Relaxed structures: NaLiSe

Biaxial strain was applied to NaLiSe in the (001) plane. Positive strain is tensile. The atoms and the rest of the lattice relaxed, so that the only stress is the imposed one.

NaLiSe (F-43m), -0.75% biaxial strain in the (001) plane, relaxed in PBE (VASP):
{"group": "I-4m2", "cell": {"a": 4.557, "c": 6.522}, "sites": [["Li", "2d", 0, 0.5, 0.75], ["Na", "2c", 0, 0.5, 0.25], ["Se", "2a", 0, 0, 0]]}

NaLiSe (F-43m), -1.5% biaxial strain in the (001) plane, relaxed in PBE (VASP):
{"group": "I-4m2", "cell": {"a": 4.522, "c": 6.552}, "sites": [["Li", "2d", 0, 0.5, 0.75], ["Na", "2c", 0, 0.5, 0.25], ["Se", "2a", 0, 0, 0]]}

NaLiSe (F-43m), -2.25% biaxial strain in the (001) plane, relaxed in PBE (VASP):
{"group": "I-4m2", "cell": {"a": 4.488, "c": 6.583}, "sites": [["Li", "2d", 0, 0.5, 0.75], ["Na", "2c", 0, 0.5, 0.25], ["Se", "2a", 0, 0, 0]]}

NaLiSe (F-43m), -2.25% biaxial strain in the (001) plane, other dimensions held, relaxed in PBE (VASP):
{"group": "I-4m2", "cell": {"a": 4.488, "c": 6.493}, "sites": [["Li", "2d", 0, 0.5, 0.75], ["Na", "2c", 0, 0.5, 0.25], ["Se", "2a", 0, 0, 0]]}
